Relaxed structures: RbKO6

In RbKO6, every O atom was replaced by S or Se. Each began in the structure of RbKO6, and the atoms and the lattice relaxed within its symmetry.

RbKO6 (C2/m), relaxed in SG4 (VASP):
{"group": "C2/m", "cell": {"a": 7.641, "b": 5.535, "c": 6.691, "beta": 92.53}, "sites": [["K", "2d", 0, 0.5, 0.5], ["O", "4i", 0.0674, 0.5, 0.9408], ["O", "4i", 0.1347, 0, 0.4098], ["O", "4i", 0.1362, 0, 0.6018], ["Rb", "2a", 0, 0, 0]]}

RbKO6 (C2/m), relaxed in HSE06 (our DFT code):
{"group": "C2/m", "cell": {"a": 7.668, "b": 5.537, "c": 6.797, "beta": 97.29}, "sites": [["K", "2d", 0, 0.5, 0.5], ["O", "4i", 0.0438, 0.5, 0.9253], ["O", "4i", 0.1258, 0, 0.4124], ["O", "4i", 0.1417, 0, 0.5987], ["Rb", "2a", 0, 0, 0]]}

RbKO6 (C2/m), relaxed in LDA (CP2K):
{"group": "C2/m", "cell": {"a": 7.262, "b": 5.301, "c": 6.412, "beta": 92.77}, "sites": [["K", "2d", 0, 0.5, 0.5], ["O", "4i", 0.0701, 0.5, 0.9382], ["O", "4i", 0.139, 0, 0.4062], ["O", "4i", 0.1419, 0, 0.6049], ["Rb", "2a", 0, 0, 0]]}

RbKS6 (C2/m), unstable to distortion according to a learned potential, relaxed in PBEsol (our DFT code):
{"group": "C2/m", "cell": {"a": 8.853, "b": 6.078, "c": 8.059, "beta": 91.73}, "sites": [["K", "2d", 0, 0.5, 0.5], ["Rb", "2a", 0, 0, 0], ["S", "4i", 0.0904, 0.5, 0.9269], ["S", "4i", 0.1496, 0, 0.3827], ["S", "4i", 0.1528, 0, 0.6233]]}

RbKS6 (C2/m), unstable to distortion according to a learned potential, relaxed in LDA (CP2K):
{"group": "C2/m", "cell": {"a": 8.657, "b": 5.903, "c": 7.803, "beta": 96.42}, "sites": [["K", "2d", 0, 0.5, 0.5], ["Rb", "2a", 0, 0, 0], ["S", "4i", 0.0851, 0.5, 0.922], ["S", "4i", 0.1478, 0, 0.3836], ["S", "4i", 0.1686, 0, 0.6327]]}

RbKSe6 (C2/m), unstable to distortion according to a learned potential, relaxed in PBEsol (our DFT code):
{"group": "C2/m", "cell": {"a": 9.343, "b": 6.121, "c": 8.403, "beta": 91.96}, "sites": [["K", "2d", 0, 0.5, 0.5], ["Rb", "2a", 0, 0, 0], ["Se", "4i", 0.0895, 0.5, 0.9064], ["Se", "4i", 0.1638, 0, 0.3719], ["Se", "4i", 0.1702, 0, 0.6357]]}

RbKSe6 (C2/m), unstable to distortion according to a learned potential, relaxed in SG4 (VASP):
{"group": "C2/m", "cell": {"a": 9.34, "b": 6.131, "c": 8.545, "beta": 90.59}, "sites": [["K", "2d", 0, 0.5, 0.5], ["Rb", "2a", 0, 0, 0], ["Se", "4i", 0.0853, 0.5, 0.9011], ["Se", "4i", 0.164, 0, 0.373], ["Se", "4i", 0.1649, 0, 0.6325]]}

RbKSe6 (C2/m), unstable to distortion according to a learned potential, relaxed in HSE06 (our DFT code):
{"group": "C2/m", "cell": {"a": 9.469, "b": 6.353, "c": 9.245, "beta": 95.77}, "sites": [["K", "2d", 0, 0.5, 0.5], ["Rb", "2a", 0, 0, 0], ["Se", "4i", 0.0831, 0.5, 0.9181], ["Se", "4i", 0.1425, 0, 0.3824], ["Se", "4i", 0.1654, 0, 0.6216]]}

RbKSe6 (C2/m), unstable to distortion according to a learned potential, relaxed in LDA (CP2K):
{"group": "C2/m", "cell": {"a": 9.453, "b": 5.958, "c": 7.98, "beta": 93.11}, "sites": [["K", "2d", 0, 0.5, 0.5], ["Rb", "2a", 0, 0, 0], ["Se", "4i", 0.0976, 0.5, 0.9147], ["Se", "4i", 0.172, 0, 0.3664], ["Se", "4i", 0.188, 0, 0.6451]]}
